Computed properties of Zn2ZrTiSn2O10 (Cm)

Zn2ZrTiSn2O10 was built from FeTi2O5 (Cmcm) by replacing 25% of the Ti by Zr in an ordered pattern, then replacing Fe by Zn, then replacing 66.7% of the Ti by Sn in an ordered pattern.

Structure relaxed by HSE06 in our DFT code. Also run on that structure: G0W0@r2SCAN (VASP).

Computing times, on virtual CPUs of a shared AMD EPYC server
Method | k-points | One run
HSE06 (our DFT code) | 7×7×3 | 85 s on 6 CPUs
r2SCAN (our DFT code) | 7×7×3 | 2 min on 1 CPU
OFR2 (VASP) | 7×7×3 | not given
r2SCANh (our DFT code) | 4×4×2 | 1.9 min on 2 CPUs
G0W0@r2SCAN (VASP) | 4×4×2 | not given
G0W0+BSE (VASP) | 7×7×2 | not given
One run is the wall time to compute the 16-atom cell from scratch, at fixed geometry with those k-points, plus any analysis of its bands, orbitals and charges, which differs between methods. The time of a method with +BSE in its name includes its semilocal bands and screening, but not the run whose gap it borrows.

The G0W0@r2SCAN gap is rough, as its basis and k-mesh aren't fully converged.

The crystal is monoclinic (Cm). Its primitive cell in fractional coordinates:
a, b, c = 5.447, 5.447, 10.377 Å; α, β, γ = 88.71°, 91.29°, 138.29°
O 0.2219 0.7781 0.2437
O 0.7766 0.2234 0.7567
O 0.9669 0.0331 0.1145
O 0.0531 0.9469 0.896
O 0.0531 0.9469 0.6091
O 0.9448 0.0552 0.3852
O 0.6917 0.3083 0.0619
O 0.3072 0.6928 0.9498
O 0.3053 0.6947 0.5539
O 0.6876 0.3124 0.4321
Zr 0.8625 0.1375 0.5686
Sn 0.1349 0.8651 0.4237
Sn 0.8623 0.1377 0.9385
Ti 0.1381 0.8619 0.0679
Zn 0.8178 0.1822 0.2432
Zn 0.1762 0.8238 0.7554

Method | Band gap (eV) | Formation energy (eV/atom) | Volume per atom (Å³)
HSE06 | 4.39 | −2.211 | 12.80
G0W0@r2SCAN | 4.76 | n/a | n/a

In HSE06 the gap is indirect. PBEsol in our DFT code disagrees on the band gap, giving 2.54 eV. OFR2 typically makes a semiconductor's gap 1.0 eV too narrow. OFR2 in the program VASP disagrees on the band gap, giving 2.69 eV. mBJ in the program VASP has no result, as it failed a test of convergence. Excitons were added by the Bethe-Salpeter equation (G0W0+BSE, in VASP), on r2SCAN bands moved rigidly to the gap of G0W0@r2SCAN. In tests, such excitons' binding energies lay 10 to 90% above those of published calculations. The ions are held still. In a polar crystal their screening weakens the real binding, at times severalfold if it is well under 1 eV. The equation's k-mesh and limited bands can put its refractive index 5% off, or 10% near the absorption edge. Too narrow a borrowed gap puts the excitons too low by as much, and an index too high. In G0W0+BSE, the lowest direct exciton's binding energy is 1.10 eV, the lowest bright exciton's energy is 3.99 eV and the mean refractive index at 589 nm is 2.02. The binding energy counts from the smallest direct gap, and that exciton is dark or weak.

At 0 K, PBEsol in our DFT code finds no imaginary vibration at the zone centre, though the machine-learned potential SevenNet-0 finds a vibration that is very soft or unstable. Its HSE06 energy of mixing from Zn2ZrTi3O10 and Zn2ZrSn3O10 in the Cm structure is +17 meV/atom.